Relaxed structures: Sn3SeTe2

In Sn3SeTe2, every Sn atom was replaced by Cd or Pb. Each began in the structure of Sn3SeTe2, and the atoms and the lattice relaxed within its symmetry.

Sn3SeTe2 (P-3m1), relaxed in MS2 (GPAW):
{"group": "P-3m1", "cell": {"a": 4.372, "c": 10.642}, "sites": [["Se", "1b", 0, 0, 0.5], ["Sn", "1a", 0, 0, 0], ["Sn", "2d", "1/3", "2/3", 0.3476], ["Te", "2d", "1/3", "2/3", 0.8263]]}

Cd3SeTe2 (P-3m1), unstable to distortion according to a learned potential, relaxed in MS2 (GPAW):
{"group": "P-3m1", "cell": {"a": 4.143, "c": 10.272}, "sites": [["Cd", "1a", 0, 0, 0], ["Cd", "2d", "1/3", "2/3", 0.3464], ["Se", "1b", 0, 0, 0.5], ["Te", "2d", "1/3", "2/3", 0.8275]]}

Pb3SeTe2 (P-3m1), relaxed in MS2 (GPAW):
{"group": "P-3m1", "cell": {"a": 4.478, "c": 10.954}, "sites": [["Pb", "1a", 0, 0, 0], ["Pb", "2d", "1/3", "2/3", 0.3468], ["Se", "1b", 0, 0, 0.5], ["Te", "2d", "1/3", "2/3", 0.827]]}

Pb3SeTe2 (P-3m1), held on the lattice of Sn3SeTe2, relaxed in r2SCAN (VASP):
{"group": "P-3m1", "cell": {"a": 4.414, "c": 10.855}, "sites": [["Pb", "1a", 0, 0, 0], ["Pb", "2d", "1/3", "2/3", 0.348], ["Se", "1b", 0, 0, 0.5], ["Te", "2d", "1/3", "2/3", 0.8262]]}

Pb3SeTe2 (P-3m1), held on the lattice of Sn3SeTe2, relaxed in PBEsol (GPAW):
{"group": "P-3m1", "cell": {"a": 4.351, "c": 10.67}, "sites": [["Pb", "1a", 0, 0, 0], ["Pb", "2d", "1/3", "2/3", 0.3483], ["Se", "1b", 0, 0, 0.5], ["Te", "2d", "1/3", "2/3", 0.8261]]}

Pb3SeTe2 (P-3m1), held on the lattice of Sn3SeTe2, relaxed in MS2 (GPAW):
{"group": "P-3m1", "cell": {"a": 4.358, "c": 10.676}, "sites": [["Pb", "1a", 0, 0, 0], ["Pb", "2d", "1/3", "2/3", 0.3473], ["Se", "1b", 0, 0, 0.5], ["Te", "2d", "1/3", "2/3", 0.8266]]}
